Computed properties of BaAl2S4 (I422)

BaAl2S4 was modelled from SrAl2S4 (I422) by replacing Sr by Ba.

VASP relaxed the cell in r2SCAN, with PBE PAW potentials (Al, S, Ba_sv_GW), a 520 eV cutoff, Gaussian smearing of 0.02 eV. That geometry also served for the hybrid HSE06 (VASP). A copy was also relaxed with PBEsol (Quantum ESPRESSO) and the machine-learned potential MACE-MPA-0+D3(BJ).

Computing times, on virtual CPUs of a shared Intel Xeon server
Method | k-points | One run
r2SCAN (VASP) | 5×5×5 | not given
r2SCAN (GPAW) | 5×5×5 | 2.8 min on 2 CPUs
PBEsol (Quantum ESPRESSO) | 5×5×5 | not given
r2SCAN+SOC (VASP) | 5×5×5 | not given
mTASK (VASP) | 5×5×5 | not given
HSE06 (VASP) | 3×3×3 | not given
DD-RSH-CAM (VASP) | 3×3×3 | not given
HSE06+BSE (VASP) | 6×6×6 | not given
MACE-MPA-0+D3(BJ) | n/a | under 1 s on 1 CPU
One run is the wall time to compute the 7-atom cell from scratch, at fixed geometry with those k-points, plus any analysis of its bands, orbitals and charges, which differs between methods. One run of DD-RSH-CAM (VASP) leaves out the run for its permittivity. The time of a method with +BSE in its name includes its semilocal bands and screening, but not the run whose gap it borrows.

The formation energy's elemental references include the S8 molecule.

{"space_group": "I422 (No. 97)", "abc_angstrom": [7.812, 7.812, 5.89], "angles": [90, 90, 90], "sites": [["Al", "4c", 0, 0.5, 0], ["S", "8j", 0.345, 0.155, 0.25], ["Ba", "2a", 0, 0, 0]]}

At 0 K, r2SCAN finds no imaginary vibration at the zone centre.

Property | Method and value
Band gap (eV) | r2SCAN gives 4.21, HSE06 gives 4.93, PBEsol gives 3.77
Formation energy (eV/atom) | r2SCAN gives −1.739, PBEsol gives −1.508, MACE-MPA-0+D3(BJ) gives −1.588
Volume per atom (Å³) | r2SCAN gives 25.68, PBEsol gives 24.81, MACE-MPA-0+D3(BJ) gives 24.86
Mean static permittivity | PBEsol gives 8.7
Bulk modulus (GPa) | PBEsol gives 36, MACE-MPA-0+D3(BJ) gives 44
Harmonic-mean electron mass (m_e) | r2SCAN gives 0.641
Mean electronic permittivity | PBEsol gives 4.63
Shear modulus (GPa) | PBEsol gives 21, MACE-MPA-0+D3(BJ) gives 25

In r2SCAN the gap is indirect; the valence edge is mainly S p; the conduction edge is mainly Ba d. Excitons were added by the Bethe-Salpeter equation (HSE06+BSE, in VASP), on PBEsol bands moved rigidly to the gap of HSE06. The equation's k-mesh and limited bands can put its refractive index 5% off, or 10% near the absorption edge. HSE06's gap is often 1 to 3 eV too narrow in a wide-gap crystal, and about 1 eV in a thin film, which puts the excitons too low by as much, and an index up to 15% too high. In HSE06+BSE, the mean refractive index at 589 nm is 2.30.